Relaxed structures: ScAl2InO6

In ScAl2InO6, every Al atom was replaced by Ga, Y or La. Each began in the structure of ScAl2InO6, and the atoms and the lattice relaxed within its symmetry.

ScInGa2O6 (R3), relaxed in r2SCAN (VASP):
{"group": "R3", "cell": {"a": 5.224, "c": 13.809}, "sites": [["Ga", "3a", 0, 0, 0.147], ["Ga", "3a", 0, 0, 0.6449], ["In", "3a", 0, 0, 0.3627], ["O", "9b", 0.0168, 0.379, 0.9135], ["O", "9b", 0.021, 0.6309, 0.4152], ["Sc", "3a", 0, 0, 0.8596]]}

ScY2InO6 (R3), relaxed in r2SCAN (VASP):
{"group": "R3", "cell": {"a": 5.61, "c": 14.619}, "sites": [["In", "3a", 0, 0, 0.6444], ["O", "9b", 0.0197, 0.3847, 0.4153], ["O", "9b", 0.0229, 0.7222, 0.2465], ["Sc", "3a", 0, 0, 0.1457], ["Y", "3a", 0, 0, 0.3627], ["Y", "3a", 0, 0, 0.8617]]}

ScLa2InO6 (R3), relaxed in r2SCAN (VASP):
{"group": "R3", "cell": {"a": 5.821, "c": 14.185}, "sites": [["In", "3a", 0, 0, 0.3533], ["La", "3a", 0, 0, 0.1165], ["La", "3a", 0, 0, 0.6163], ["O", "9b", 0.0743, 0.3405, 0.9259], ["O", "9b", 0.0789, 0.7265, 0.4277], ["Sc", "3a", 0, 0, 0.853]]}

ScInGa2O6 (R3), held on the lattice of ScAl2InO6, relaxed in r2SCAN (VASP):
{"group": "R3", "cell": {"a": 5.111, "c": 13.243}, "sites": [["Ga", "3a", 0, 0, 0.1478], ["Ga", "3a", 0, 0, 0.6454], ["In", "3a", 0, 0, 0.3674], ["O", "9b", 0.0165, 0.3831, 0.9118], ["O", "9b", 0.0205, 0.6259, 0.4134], ["Sc", "3a", 0, 0, 0.8638]]}

ScInGa2O6 (R3), held on the lattice of ScAl2InO6, relaxed in PBEsol (VASP):
{"group": "R3", "cell": {"a": 5.109, "c": 13.244}, "sites": [["Ga", "3a", 0, 0, 0.1471], ["Ga", "3a", 0, 0, 0.6446], ["In", "3a", 0, 0, 0.3673], ["O", "9b", 0.0171, 0.3819, 0.9119], ["O", "9b", 0.0219, 0.6269, 0.4138], ["Sc", "3a", 0, 0, 0.8638]]}
